Relaxed structures: CaGa2P2

Biaxial strain was applied to CaGa2P2 in the (0001) plane. Positive strain is tensile. Indices refer to the conventional cell of the ordered crystal (P63/mmc). The atoms and the rest of the lattice relaxed, so that the only stress is the imposed one.

CaGa2P2 (P63/mmc), relaxed in revPBE (GPAW):
{"group": "P6_3/mmc", "cell": {"a": 3.913, "c": 16.723}, "sites": [["Ca", "2a", 0, 0, 0], ["Ga", "4f", "1/3", "2/3", 0.1752], ["P", "4f", "1/3", "2/3", 0.6141]]}

CaGa2P2 (P63/mmc), relaxed in PBE+D3 (SIESTA):
{"group": "P6_3/mmc", "cell": {"a": 3.863, "c": 16.409}, "sites": [["Ca", "2a", 0, 0, 0], ["Ga", "4f", "1/3", "2/3", 0.175], ["P", "4f", "1/3", "2/3", 0.6136]]}

CaGa2P2 (P63/mmc), +0.8% biaxial strain in the (0001) plane, relaxed in PBE (VASP):
{"group": "P6_3/mmc", "cell": {"a": 3.9, "c": 16.467}, "sites": [["Ca", "2a", 0, 0, 0], ["Ga", "4f", "1/3", "2/3", 0.1748], ["P", "4f", "1/3", "2/3", 0.6145]]}

CaGa2P2 (P63/mmc), +1.6% biaxial strain in the (0001) plane, relaxed in PBE (VASP):
{"group": "P6_3/mmc", "cell": {"a": 3.931, "c": 16.401}, "sites": [["Ca", "2a", 0, 0, 0], ["Ga", "4f", "1/3", "2/3", 0.1744], ["P", "4f", "1/3", "2/3", 0.6144]]}

CaGa2P2 (P63/mmc), +2.4% biaxial strain in the (0001) plane, relaxed in PBE (VASP):
{"group": "P6_3/mmc", "cell": {"a": 3.962, "c": 16.334}, "sites": [["Ca", "2a", 0, 0, 0], ["Ga", "4f", "1/3", "2/3", 0.1741], ["P", "4f", "1/3", "2/3", 0.6144]]}

CaGa2P2 (P63/mmc), +2.4% biaxial strain in the (0001) plane, relaxed in revPBE (GPAW):
{"group": "P6_3/mmc", "cell": {"a": 4.006, "c": 16.529}, "sites": [["Ca", "2a", 0, 0, 0], ["Ga", "4f", "1/3", "2/3", 0.1742], ["P", "4f", "1/3", "2/3", 0.6141]]}

CaGa2P2 (P63/mmc), +2.4% biaxial strain in the (0001) plane, relaxed in PBE+D3 (SIESTA):
{"group": "P6_3/mmc", "cell": {"a": 3.957, "c": 16.212}, "sites": [["Ca", "2a", 0, 0, 0], ["Ga", "4f", "1/3", "2/3", 0.174], ["P", "4f", "1/3", "2/3", 0.6135]]}

CaGa2P2 (P63/mmc), +2.4% biaxial strain in the (0001) plane, other dimensions held, relaxed in PBE (VASP):
{"group": "P6_3/mmc", "cell": {"a": 3.962, "c": 16.533}, "sites": [["Ca", "2a", 0, 0, 0], ["Ga", "4f", "1/3", "2/3", 0.1744], ["P", "4f", "1/3", "2/3", 0.6146]]}
